Relaxed structures: Mg2ZnGa9

One point defect at a time was put into Mg2ZnGa9: Mg vacancy; Mg interstitial; H interstitial. The perfect cell has 24 atoms. Its lattice was held, and the atoms relaxed.

Mg2ZnGa9 (P4/mmm), relaxed in r2SCAN:
{"group": "P4/mmm", "cell": {"a": 4.117, "c": 12.357}, "sites": [["Ga", "1c", 0.5, 0.5, 0], ["Ga", "2e", 0, 0.5, 0.5], ["Ga", "2h", 0.5, 0.5, 0.3354], ["Ga", "4i", 0, 0.5, 0.1611], ["Mg", "2g", 0, 0, 0.3327], ["Zn", "1a", 0, 0, 0]]}

A neutral Mg vacancy in Mg2ZnGa9 (P4/mmm), 24-atom cell, relaxed in r2SCAN:
{"group": "I4mm", "cell": {"a": 5.822, "c": 24.714}, "sites": [["Ga", "4b", 0, 0.5, 0.001], ["Ga", "4b", 0, 0.5, 0.167], ["Ga", "4b", 0, 0.5, 0.3298], ["Ga", "8c", 0.2372, 0.2372, 0.0844], ["Ga", "8c", 0.2388, 0.2388, 0.2456], ["Ga", "8c", 0.2468, 0.2468, 0.42], ["Mg", "2a", 0, 0, 0.334], ["Mg", "2a", 0, 0, 0.6658], ["Mg", "2a", 0, 0, 0.8299], ["Zn", "2a", 0, 0, 0.512], ["Zn", "2a", 0, 0, 0.997]]}

A neutral Mg vacancy in Mg2ZnGa9 (P4/mmm), 24-atom cell, relaxed in PBEsol:
{"group": "I4mm", "cell": {"a": 5.835, "c": 24.521}, "sites": [["Ga", "4b", 0, 0.5, 0.0014], ["Ga", "4b", 0, 0.5, 0.1665], ["Ga", "4b", 0, 0.5, 0.3305], ["Ga", "8c", 0.2382, 0.2382, 0.2455], ["Ga", "8c", 0.2386, 0.2386, 0.0844], ["Ga", "8c", 0.2481, 0.2481, 0.42], ["Mg", "2a", 0, 0, 0.3342], ["Mg", "2a", 0, 0, 0.6662], ["Mg", "2a", 0, 0, 0.8294], ["Zn", "2a", 0, 0, 0.5097], ["Zn", "2a", 0, 0, 0.998]]}

A neutral Mg interstitial in Mg2ZnGa9 (P4/mmm), 24-atom cell, relaxed in r2SCAN:
25
Lattice="-4.1165 4.1165 0 -4.1165 -4.1165 0 4.1165 0 12.357" pbc="T T T"
Mg -4.065 3.952 0
Ga -5.845 -2.019 0.052
Zn -4.173 -0.146 1.215
Ga -3.424 -2.392 2.048
Ga -1.883 0.417 2.081
Ga -6.453 -0.711 2.211
Ga -4.646 2.14 2.206
Mg -4.178 -0.218 4.039
Mg -0.063 -0.093 4.226
Ga -2.082 -2.214 4.308
Ga -2.145 1.858 4.28
Ga -2.118 -0.332 6.182
Ga 1.999 0.003 6.175
Ga -3.993 1.894 6.178
Ga -0.259 1.894 6.178
Ga -2.08 -2.231 8.049
Mg -4.179 -0.236 8.131
Ga -2.144 1.929 8.077
Mg -0.06 -0.111 8.318
Ga -2.337 0.381 10.145
Ga -0.529 -2.469 10.152
Ga 2.234 -0.747 10.277
Ga 0.693 2.064 10.308
Zn -0.057 -0.183 11.142
Ga -1.726 1.686 12.305

A neutral Mg interstitial in Mg2ZnGa9 (P4/mmm), 24-atom cell, relaxed in PBEsol:
25
Lattice="-4.1262 4.1262 0 -4.1262 -4.1262 0 4.1262 0 12.2606" pbc="T T T"
Ga -5.965 -2.056 0.019
Mg -4.102 3.961 0
Zn -4.156 -0.12 1.193
Ga -3.531 -2.387 2.064
Ga -1.876 0.403 2.083
Ga -6.423 -0.659 2.186
Ga -4.628 2.145 2.185
Mg -4.154 -0.189 4.012
Mg -0.054 -0.107 4.201
Ga -2.085 -2.218 4.267
Ga -2.123 1.89 4.258
Ga -2.103 -0.31 6.141
Ga 2.024 -0.02 6.119
Ga -4.02 1.898 6.13
Ga -0.199 1.898 6.13
Ga -2.086 -2.238 7.994
Ga -2.124 1.907 8.003
Mg -4.181 -0.224 8.06
Mg -0.029 -0.141 8.249
Ga -0.502 -2.475 10.074
Ga -2.298 0.328 10.074
Ga 2.249 -0.731 10.178
Ga 0.595 2.056 10.197
Zn -0.031 -0.21 11.068
Ga -1.839 1.726 12.241

A neutral H interstitial in Mg2ZnGa9 (P4/mmm), 24-atom cell, relaxed in r2SCAN:
25
Lattice="-4.1165 4.1165 0 -4.1165 -4.1165 0 4.1165 0 12.357" pbc="T T T"
Ga -2.031 2.039 0.099
Ga -4.08 -2.078 1.713
Ga -2.023 -0.276 1.997
Ga -6.139 0.238 1.997
Ga -3.858 2.039 2.14
H -5.004 -2.078 3.385
Mg -4.18 -0.224 4.11
Mg -0.064 0.186 4.11
Ga -1.96 -2.078 4.167
Ga -2.405 2.039 4.376
Ga -0.308 -2.078 6.227
Ga -2.082 0.135 6.232
Ga -2.082 3.943 6.232
Ga -3.927 -2.078 6.297
Ga -2.013 2.039 8.229
Ga -2.156 -2.078 8.299
Mg -0.013 -0.124 8.303
Mg -4.129 0.086 8.303
Ga -0.204 2.039 10.242
Ga -2.025 -0.293 10.401
Ga 2.091 0.255 10.401
Ga 0.318 -2.078 10.479
Zn -4.023 -0.092 12.31
Zn 0.094 0.053 12.31
Ga -1.818 2.039 12.343

A neutral H interstitial in Mg2ZnGa9 (P4/mmm), 24-atom cell, relaxed in PBEsol:
25
Lattice="-4.1262 4.1262 0 -4.1262 -4.1262 0 4.1262 0 12.2606" pbc="T T T"
Ga -2.068 2.044 0.08
Ga -4.049 -2.082 1.692
Ga -2.051 -0.19 1.984
Ga -6.178 0.151 1.984
Ga -3.963 2.044 2.113
H -4.976 -2.082 3.317
Ga -1.994 -2.082 4.141
Mg -4.188 -0.199 4.082
Mg -0.061 0.161 4.082
Ga -2.374 2.044 4.32
Ga -4.003 -2.082 6.247
Ga -0.227 -2.082 6.176
Ga -2.08 0.082 6.182
Ga -2.08 4.006 6.182
Ga -2.113 -2.082 8.232
Mg 0.006 -0.1 8.233
Mg -4.12 0.062 8.233
Ga -2.019 2.044 8.203
Ga -0.063 2.044 10.196
Ga -2.012 -0.179 10.325
Ga 2.114 0.14 10.325
Ga 0.202 -2.082 10.389
Zn 0.063 0.047 12.24
Ga -1.85 2.044 12.221
Zn 0.063 4.041 12.24
